Crystal record: W3S3TeSe2 (Cm)

This crystal was built from WSSe (R3m; itself made from WS2 by substitution) by replacing 33.3% of the Se by Te in an ordered pattern.

r2SCAN+D3(BJ): meta-GGA DFT (VASP), gave the structure
HSE06@PBE: hybrid DFT (GPAW), at the r2SCAN+D3(BJ) geometry
rev-vdW-DF2: plane-wave DFT (VASP), relaxed for itself

Computing times, on virtual CPUs of a shared AMD EPYC server
Method | k-points | One run
r2SCAN+D3(BJ) (VASP) | 5×5×4 | not given
r2SCAN+D3(BJ) (GPAW) | 5×5×4 | 11 min on 8 CPUs
rev-vdW-DF2 (VASP) | 5×5×4 | not given
HSE06@PBE (GPAW) | 3×3×2 | 1.8 min on 2 CPUs
One run is the wall time to compute the 9-atom cell from scratch, at fixed geometry with those k-points, plus any analysis of its bands, orbitals and charges, which differs between methods.

Spin-orbit coupling is left out of the properties listed below, though the crystal holds Te and W. The formation energy's elemental references include the S8 molecule.

data_W3S3TeSe2
_symmetry_space_group_name_H-M 'Cm'
_symmetry_Int_Tables_number 8
_cell_length_a 5.663
_cell_length_b 9.807
_cell_length_c 6.763
_cell_angle_alpha 90
_cell_angle_beta 106.01
_cell_angle_gamma 90
loop_
_atom_site_label
_atom_site_fract_x
_atom_site_fract_y
_atom_site_fract_z
S1 0.2483 0.1672 0.2494
S2 0.7478 0 0.2435
Te1 0.5742 0 0.7199
Se1 0.0862 0.1665 0.7552
W1 0.3352 0 0.0159
W2 0.3399 0.3316 0.0149

At 0 K, rev-vdW-DF2 finds no imaginary vibration at the zone centre.

Band gap (eV): r2SCAN+D3(BJ) gives 0.89, HSE06@PBE gives 1.18, rev-vdW-DF2 gives 0.73
Formation energy (eV/atom): r2SCAN+D3(BJ) gives −0.681, rev-vdW-DF2 gives −0.650
Volume per atom (Å³): r2SCAN+D3(BJ) gives 20.06, rev-vdW-DF2 gives 20.09
Bulk modulus (GPa): rev-vdW-DF2 gives 53

In r2SCAN+D3(BJ) the gap is indirect; the valence edge is mainly W d; the conduction edge is mainly W d. The machine-learned potential PET-OMAD-S+D3(BJ) disagrees on the bulk modulus, giving 82 GPa.